Relaxed structures: Zr2TiN3

The amount of F in Zr2TiN3 was varied, by putting it in place of one N atom (next to 3 Ti and 3 Zr) in cells of 24 and 12 atoms. In each cell the atoms and the lattice relaxed.

Zr2TiN3 (P-3m1), relaxed in MS2 (VASP):
{"group": "P-3m1", "cell": {"a": 3.165, "c": 7.716}, "sites": [["N", "1b", 0, 0, 0.5], ["N", "2d", "1/3", "2/3", 0.1524], ["Ti", "1a", 0, 0, 0], ["Zr", "2d", "1/3", "2/3", 0.6748]]}

F substituting for N (next to 3 Ti and 3 Zr) in Zr2TiN3 (P-3m1), 8.33% F, relaxed in PBEsol (Quantum ESPRESSO):
{"group": "P3m1", "cell": {"a": 6.332, "c": 7.69}, "sites": [["F", "1a", 0, 0, 0.1527], ["N", "1b", "1/3", "2/3", 0.5041], ["N", "1c", "2/3", "1/3", 0.8388], ["N", "3d", 0.1642, 0.3285, 0.8522], ["N", "3d", 0.3295, 0.1648, 0.4987], ["N", "3d", 0.5012, 0.0024, 0.1523], ["Ti", "1b", "1/3", "2/3", 0.0006], ["Ti", "3d", 0.3664, 0.1832, 0.9902], ["Zr", "1a", 0, 0, 0.679], ["Zr", "1c", "2/3", "1/3", 0.3255], ["Zr", "3d", 0.0015, 0.5007, 0.6728], ["Zr", "3d", 0.1753, 0.3506, 0.3334]]}

F substituting for N (next to 3 Ti and 3 Zr) in Zr2TiN3 (P-3m1), 8.33% F, relaxed in MS2 (VASP):
{"group": "P3m1", "cell": {"a": 6.365, "c": 7.736}, "sites": [["F", "1a", 0, 0, 0.15], ["N", "1b", "1/3", "2/3", 0.5046], ["N", "1c", "2/3", "1/3", 0.8364], ["N", "3d", 0.1638, 0.3277, 0.8525], ["N", "3d", 0.3296, 0.1648, 0.4988], ["N", "3d", 0.5011, 0.0022, 0.153], ["Ti", "1b", "1/3", "2/3", 0.0008], ["Ti", "3d", 0.3654, 0.1827, 0.9904], ["Zr", "1a", 0, 0, 0.6781], ["Zr", "1c", "2/3", "1/3", 0.3263], ["Zr", "3d", 0.0017, 0.5008, 0.6728], ["Zr", "3d", 0.1757, 0.3513, 0.3338]]}

F substituting for N (next to 3 Ti and 3 Zr) in Zr2TiN3 (P-3m1), 16.7% F, relaxed in PBEsol (Quantum ESPRESSO) (doubtful):
12
Lattice="3.1425 0 0 -1.5713 2.7215 0 0 0 17.6599" pbc="T T T"
F 0 1.814 0.218
Zr 1.571 0.907 4.005
N 0 0 5.296
Zr 0 1.814 6.596
N 1.571 0.907 7.94
Ti 0 0 9.164
N 0 1.814 10.287
Zr 1.571 0.907 11.606
N 0 0 12.958
Zr 0 1.814 14.336
N 1.571 0.907 15.701
Ti 0 0 16.682
